Relaxed structures: LaFeO3

Biaxial strain was applied to LaFeO3 in the (0001) plane. Positive strain is tensile. The atoms and the rest of the lattice relaxed, so that the only stress is the imposed one.

LaFeO3 (R-3c), -2.4% biaxial strain in the (0001) plane, spin-polarized, relaxed in r2SCAN (our DFT code):
{"group": "R-3c", "cell": {"a": 5.477, "c": 13.613}, "sites": [["Fe", "6b", 0, 0, 0], ["La", "6a", 0, 0, 0.25], ["O", "18e", 0, 0.4375, 0.25]]}

LaFeO3 (R-3c), -2.4% biaxial strain in the (0001) plane, spin-polarized, relaxed in PBEsol (our DFT code) (doubtful):
{"group": "R-3c", "cell": {"a": 5.302, "c": 13.34}, "sites": [["Fe", "6b", 0, 0, 0], ["La", "6a", 0, 0, 0.25], ["O", "18e", 0, 0.466, 0.25]]}

LaFeO3 (R-3c), -2.4% biaxial strain in the (0001) plane, spin-polarized, relaxed in BEEF-vdW (VASP) (doubtful):
{"group": "R-3c", "cell": {"a": 5.448, "c": 13.619}, "sites": [["Fe", "6b", 0, 0, 0], ["La", "6a", 0, 0, 0.25], ["O", "18e", 0, 0.4487, 0.25]]}

LaFeO3 (R-3c), -2.4% biaxial strain in the (0001) plane, spin-polarized, relaxed in r2SCAN+rVV10 (our DFT code):
{"group": "R-3c", "cell": {"a": 5.458, "c": 13.56}, "sites": [["Fe", "6b", 0, 0, 0], ["La", "6a", 0, 0, 0.25], ["O", "18e", 0, 0.4395, 0.75]]}

LaFeO3 (R-3c), -1.2% biaxial strain in the (0001) plane, spin-polarized, relaxed in r2SCAN (our DFT code):
{"group": "R-3c", "cell": {"a": 5.544, "c": 13.541}, "sites": [["Fe", "6b", 0, 0, 0], ["La", "6a", 0, 0, 0.25], ["O", "18e", 0, 0.4312, 0.25]]}

LaFeO3 (R-3c), -1.2% biaxial strain in the (0001) plane, spin-polarized, relaxed in PBEsol (our DFT code) (doubtful):
{"group": "R-3c", "cell": {"a": 5.367, "c": 13.21}, "sites": [["Fe", "6b", 0, 0, 0], ["La", "6a", 0, 0, 0.25], ["O", "18e", 0, 0.4585, 0.25]]}

LaFeO3 (R-3c), -1.2% biaxial strain in the (0001) plane, spin-polarized, relaxed in BEEF-vdW (VASP) (doubtful):
{"group": "R-3c", "cell": {"a": 5.515, "c": 13.485}, "sites": [["Fe", "6b", 0, 0, 0], ["La", "6a", 0, 0, 0.25], ["O", "18e", 0, 0.4442, 0.25]]}

LaFeO3 (R-3c), -1.2% biaxial strain in the (0001) plane, spin-polarized, relaxed in r2SCAN+rVV10 (our DFT code):
{"group": "R-3c", "cell": {"a": 5.525, "c": 13.446}, "sites": [["Fe", "6b", 0, 0, 0], ["La", "6a", 0, 0, 0.25], ["O", "18e", 0, 0.4347, 0.25]]}

LaFeO3 (R-3c), +1.2% biaxial strain in the (0001) plane, spin-polarized, relaxed in r2SCAN (our DFT code):
{"group": "R-3c", "cell": {"a": 5.679, "c": 13.327}, "sites": [["Fe", "6b", 0, 0, 0], ["La", "6a", 0, 0, 0.25], ["O", "18e", 0, 0.4244, 0.25]]}

LaFeO3 (R-3c), +1.2% biaxial strain in the (0001) plane, spin-polarized, relaxed in PBEsol (our DFT code) (doubtful):
{"group": "R-3c", "cell": {"a": 5.498, "c": 12.972}, "sites": [["Fe", "6b", 0, 0, 0], ["La", "6a", 0, 0, 0.25], ["O", "18e", 0, 0.448, 0.25]]}

LaFeO3 (R-3c), +1.2% biaxial strain in the (0001) plane, spin-polarized, relaxed in BEEF-vdW (VASP):
{"group": "R-3c", "cell": {"a": 5.649, "c": 13.311}, "sites": [["Fe", "6b", 0, 0, 0], ["La", "6a", 0, 0, 0.25], ["O", "18e", 0, 0.4339, 0.25]]}

LaFeO3 (R-3c), +1.2% biaxial strain in the (0001) plane, spin-polarized, relaxed in r2SCAN+rVV10 (our DFT code):
{"group": "R-3c", "cell": {"a": 5.66, "c": 13.276}, "sites": [["Fe", "6b", 0, 0, 0], ["La", "6a", 0, 0, 0.25], ["O", "18e", 0, 0.4255, 0.25]]}

LaFeO3 (R-3c), +2.4% biaxial strain in the (0001) plane, spin-polarized, relaxed in r2SCAN (our DFT code):
{"group": "R-3c", "cell": {"a": 5.746, "c": 13.223}, "sites": [["Fe", "6b", 0, 0, 0], ["La", "6a", 0, 0, 0.25], ["O", "18e", 0, 0.422, 0.25]]}

LaFeO3 (R-3c), +2.4% biaxial strain in the (0001) plane, spin-polarized, relaxed in PBEsol (our DFT code) (doubtful):
{"group": "R-3c", "cell": {"a": 5.563, "c": 12.856}, "sites": [["Fe", "6b", 0, 0, 0], ["La", "6a", 0, 0, 0.25], ["O", "18e", 0, 0.4438, 0.25]]}

LaFeO3 (R-3c), +2.4% biaxial strain in the (0001) plane, spin-polarized, relaxed in BEEF-vdW (VASP):
{"group": "R-3c", "cell": {"a": 5.716, "c": 13.205}, "sites": [["Fe", "6b", 0, 0, 0], ["La", "6a", 0, 0, 0.25], ["O", "18e", 0, 0.4302, 0.25]]}

LaFeO3 (R-3c), +2.4% biaxial strain in the (0001) plane, spin-polarized, relaxed in r2SCAN+rVV10 (our DFT code):
{"group": "R-3c", "cell": {"a": 5.727, "c": 13.171}, "sites": [["Fe", "6b", 0, 0, 0], ["La", "6a", 0, 0, 0.25], ["O", "18e", 0, 0.4229, 0.25]]}

LaFeO3 (R-3c), +2.4% biaxial strain in the (0001) plane, other dimensions held, spin-polarized, relaxed in r2SCAN (our DFT code):
{"group": "R-3c", "cell": {"a": 5.746, "c": 13.442}, "sites": [["Fe", "6b", 0, 0, 0], ["La", "6a", 0, 0, 0.25], ["O", "18e", 0, 0.4214, 0.25]]}

LaFeO3 (R-3c), +2.4% biaxial strain in the (0001) plane, other dimensions held, spin-polarized, relaxed in PBEsol (our DFT code) (doubtful):
{"group": "R-3c", "cell": {"a": 5.563, "c": 13.09}, "sites": [["Fe", "6b", 0, 0, 0], ["La", "6a", 0, 0, 0.25], ["O", "18e", 0, 0.4437, 0.25]]}

LaFeO3 (R-3c), +2.4% biaxial strain in the (0001) plane, other dimensions held, spin-polarized, relaxed in BEEF-vdW (VASP):
{"group": "R-3c", "cell": {"a": 5.716, "c": 13.376}, "sites": [["Fe", "6b", 0, 0, 0], ["La", "6a", 0, 0, 0.25], ["O", "18e", 0, 0.4297, 0.25]]}

LaFeO3 (R-3c), +2.4% biaxial strain in the (0001) plane, other dimensions held, spin-polarized, relaxed in r2SCAN+rVV10 (our DFT code):
{"group": "R-3c", "cell": {"a": 5.727, "c": 13.38}, "sites": [["Fe", "6b", 0, 0, 0], ["La", "6a", 0, 0, 0.25], ["O", "18e", 0, 0.4228, 0.25]]}
